Relaxed structures: AuCu5Zn2

One point defect at a time was put into AuCu5Zn2: Cu vacancy (site 2 of 3); Zn vacancy. The perfect cell has 32 atoms. Its lattice was held, and the atoms relaxed.

AuCu5Zn2 (Pbam), relaxed in r2SCAN:
{"group": "Pbam", "cell": {"a": 5.217, "b": 10.443, "c": 3.741}, "sites": [["Au", "2c", 0, 0.5, 0], ["Cu", "2a", 0, 0, 0], ["Cu", "4g", 0.0029, 0.2447, 0], ["Cu", "4h", 0.2442, 0.1306, 0.5], ["Zn", "4h", 0.2412, 0.8711, 0.5]]}

AuCu5Zn2 (Pbam), relaxed in PBEsol:
{"group": "Pbam", "cell": {"a": 5.193, "b": 10.394, "c": 3.725}, "sites": [["Au", "2c", 0, 0.5, 0], ["Cu", "2a", 0, 0, 0], ["Cu", "4g", 0.0034, 0.2447, 0], ["Cu", "4h", 0.2452, 0.1302, 0.5], ["Zn", "4h", 0.2412, 0.8712, 0.5]]}

AuCu5Zn2 (Pbam), relaxed in r2SCAN+SOC:
{"group": "Pbam", "cell": {"a": 5.209, "b": 10.434, "c": 3.743}, "sites": [["Au", "2c", 0, 0.5, 0], ["Cu", "2a", 0, 0, 0], ["Cu", "4g", 0.0032, 0.2449, 0], ["Cu", "4h", 0.2448, 0.1305, 0.5], ["Zn", "4h", 0.2414, 0.8713, 0.5]]}

A neutral Cu vacancy (site 2 of 3) in AuCu5Zn2 (Pbam), 32-atom cell, relaxed in r2SCAN:
31
Lattice="-5.2173 0 -3.7415 5.2173 0 -3.7415 0 -10.4432 0" pbc="T T T"
Zn -1.17 -9.047 -5.665
Cu 1.344 -9.092 -5.596
Cu -1.439 -6.563 -5.585
Zn 1.247 -6.607 -5.635
Zn -1.385 -3.876 -5.624
Cu 1.286 -3.867 -5.627
Cu -1.209 -1.362 -5.605
Zn 1.318 -1.344 -5.614
Cu -5.125 -10.422 -3.741
Au -2.534 -10.42 -3.741
Cu 0.08 -10.439 -3.741
Au 2.72 -10.439 -3.741
Cu 0.001 -7.893 -3.741
Cu -2.624 -7.787 -3.741
Cu 2.606 -7.76 -3.741
Au 5.131 -5.318 -3.741
Cu -2.707 -5.217 -3.741
Au -0.067 -5.219 -3.741
Cu 2.541 -5.218 -3.741
Cu -2.614 -2.659 -3.741
Cu 2.596 -2.66 -3.741
Cu 0.004 -2.558 -3.741
Cu 1.344 -9.092 -1.887
Cu -1.439 -6.563 -1.898
Zn -1.385 -3.876 -1.859
Cu 1.286 -3.867 -1.856
Cu -1.209 -1.362 -1.878
Zn 1.318 -1.344 -1.869
Zn -1.17 -9.047 -1.818
Zn 1.247 -6.607 -1.848
Cu -0.001 -2.575 0

A neutral Cu vacancy (site 2 of 3) in AuCu5Zn2 (Pbam), 32-atom cell, relaxed in PBEsol:
31
Lattice="-5.1928 0 -3.7245 5.1928 0 -3.7245 0 -10.3935 0" pbc="T T T"
Cu 1.342 -9.053 -5.573
Zn -1.166 -9.004 -5.643
Zn 1.241 -6.577 -5.611
Cu -1.426 -6.528 -5.56
Zn -1.377 -3.858 -5.598
Cu 1.277 -3.854 -5.601
Cu -1.209 -1.35 -5.58
Zn 1.31 -1.336 -5.59
Cu -5.102 -10.369 -3.725
Au -2.52 -10.371 -3.725
Cu 0.078 -10.388 -3.725
Au 2.701 -10.392 -3.725
Cu 0.002 -7.856 -3.725
Cu -2.612 -7.75 -3.725
Cu 2.599 -7.724 -3.725
Au 5.109 -5.288 -3.725
Cu -2.69 -5.192 -3.725
Au -0.064 -5.196 -3.725
Cu 2.529 -5.195 -3.725
Cu -2.603 -2.646 -3.725
Cu 2.581 -2.649 -3.725
Cu 5.189 -2.562 -3.725
Cu 0.002 -2.547 -3.725
Cu 1.342 -9.053 -1.877
Cu -1.426 -6.528 -1.889
Zn -1.377 -3.858 -1.851
Cu -1.209 -1.35 -1.869
Zn 1.31 -1.336 -1.859
Zn -1.166 -9.004 -1.806
Zn 1.241 -6.577 -1.838
Cu 1.277 -3.854 -1.848

A neutral Cu vacancy (site 2 of 3) in AuCu5Zn2 (Pbam), 32-atom cell, relaxed in r2SCAN+SOC:
31
Lattice="-5.2087 0 -3.7426 5.2087 0 -3.7426 0 -10.4339 0" pbc="T T T"
Zn -1.17 -9.043 -5.664
Cu 1.346 -9.084 -5.597
Cu -1.432 -6.557 -5.588
Zn 1.242 -6.6 -5.639
Zn -1.382 -3.875 -5.625
Cu 1.281 -3.865 -5.628
Cu -1.211 -1.359 -5.606
Zn 1.317 -1.34 -5.615
Cu -5.117 -10.412 -3.743
Au -2.531 -10.412 -3.743
Cu 0.08 -10.43 -3.743
Au 2.716 -10.43 -3.743
Cu 0.003 -7.884 -3.743
Cu -2.619 -7.781 -3.743
Cu 2.606 -7.754 -3.743
Au 5.123 -5.308 -3.743
Cu -2.702 -5.213 -3.743
Au -0.067 -5.215 -3.743
Cu 2.536 -5.215 -3.743
Cu -2.611 -2.656 -3.743
Cu 2.591 -2.656 -3.743
Cu 0.002 -2.558 -3.743
Cu 5.206 -2.572 -3.743
Cu 1.346 -9.084 -1.888
Cu -1.432 -6.557 -1.898
Zn -1.382 -3.875 -1.86
Cu 1.281 -3.865 -1.857
Cu -1.211 -1.359 -1.879
Zn 1.317 -1.34 -1.87
Zn -1.17 -9.043 -1.821
Zn 1.242 -6.6 -1.847

A neutral Zn vacancy in AuCu5Zn2 (Pbam), 32-atom cell, relaxed in r2SCAN:
31
Lattice="-5.2173 0 -3.7415 5.2173 0 -3.7415 0 -10.4432 0" pbc="T T T"
Zn -1.308 -9.128 -5.612
Cu 1.216 -9.114 -5.612
Cu -1.331 -6.598 -5.612
Zn 1.356 -6.574 -5.612
Zn -1.297 -3.846 -5.612
Cu 1.362 -3.753 -5.612
Cu -1.218 -1.334 -5.612
Au 0.025 -5.207 -3.751
Cu 0.045 -2.525 -3.767
Au 2.543 -0.05 -3.795
Cu -0.008 -7.885 -3.741
Cu 5.209 -7.885 -3.742
Cu -2.617 -7.801 -3.741
Cu 2.6 -7.801 -3.742
Au -5.192 -5.207 -3.732
Cu -2.589 -5.221 -3.741
Cu 2.628 -5.221 -3.741
Cu -2.579 -2.659 -3.746
Cu 2.638 -2.659 -3.737
Cu -5.172 -2.525 -3.716
Au -2.675 -0.05 -3.688
Cu -0.042 -0.002 -3.744
Cu 5.175 -0.002 -3.739
Zn -1.306 -9.105 -1.871
Cu 1.246 -9.098 -1.871
Cu -1.33 -6.585 -1.871
Zn 1.35 -6.574 -1.871
Zn -1.333 -3.871 -1.871
Cu 1.366 -3.855 -1.871
Cu -1.288 -1.376 -1.871
Zn 1.266 -1.343 -1.871

A neutral Zn vacancy in AuCu5Zn2 (Pbam), 32-atom cell, relaxed in PBEsol:
31
Lattice="-5.1928 0 -3.7245 5.1928 0 -3.7245 0 -10.3935 0" pbc="T T T"
Zn -1.31 -9.088 -5.587
Cu 1.208 -9.073 -5.587
Cu -1.32 -6.564 -5.587
Zn 1.351 -6.54 -5.587
Zn -1.29 -3.828 -5.587
Cu 1.356 -3.74 -5.587
Cu -1.222 -1.323 -5.587
Cu 0.05 -2.51 -3.754
Au 2.526 -0.051 -3.784
Cu -2.604 -7.766 -3.723
Cu -0.008 -7.846 -3.724
Cu 2.589 -7.766 -3.726
Cu 5.185 -7.846 -3.725
Au -5.166 -5.18 -3.713
Cu -2.575 -5.197 -3.724
Au 0.027 -5.18 -3.736
Cu 2.618 -5.197 -3.725
Cu -2.565 -2.647 -3.728
Cu 2.628 -2.647 -3.721
Cu -5.143 -2.51 -3.695
Au -2.667 -0.051 -3.666
Cu -0.046 -0.001 -3.729
Cu 5.147 -0.001 -3.72
Zn -1.3 -9.063 -1.862
Cu 1.244 -9.06 -1.862
Cu -1.318 -6.549 -1.862
Zn 1.344 -6.541 -1.862
Zn -1.32 -3.854 -1.862
Cu 1.357 -3.839 -1.862
Cu -1.285 -1.37 -1.862
Zn 1.261 -1.334 -1.862

A neutral Zn vacancy in AuCu5Zn2 (Pbam), 32-atom cell, relaxed in r2SCAN+SOC:
31
Lattice="-5.2087 0 -3.7426 5.2087 0 -3.7426 0 -10.4339 0" pbc="T T T"
Zn -1.303 -9.122 -5.614
Cu 1.222 -9.111 -5.614
Cu -1.326 -6.59 -5.614
Zn 1.353 -6.566 -5.614
Zn -1.296 -3.845 -5.614
Cu 1.354 -3.753 -5.614
Cu -1.22 -1.334 -5.614
Au 0.024 -5.203 -3.752
Cu 0.04 -2.525 -3.766
Au 2.543 -0.046 -3.791
Cu -0.005 -7.877 -3.743
Cu 5.204 -7.877 -3.742
Cu -2.61 -7.794 -3.741
Cu 2.599 -7.794 -3.744
Au -5.185 -5.203 -3.733
Cu -2.586 -5.215 -3.742
Cu 2.623 -5.215 -3.743
Cu -2.58 -2.653 -3.746
Cu 2.628 -2.653 -3.739
Cu -5.168 -2.525 -3.719
Au -2.665 -0.046 -3.695
Cu -0.038 -0.005 -3.747
Cu 5.171 -0.005 -3.738
Zn -1.303 -9.101 -1.871
Cu 1.248 -9.09 -1.871
Cu -1.324 -6.578 -1.871
Zn 1.347 -6.565 -1.871
Zn -1.331 -3.869 -1.871
Cu 1.359 -3.853 -1.871
Cu -1.295 -1.372 -1.871
Zn 1.263 -1.339 -1.871
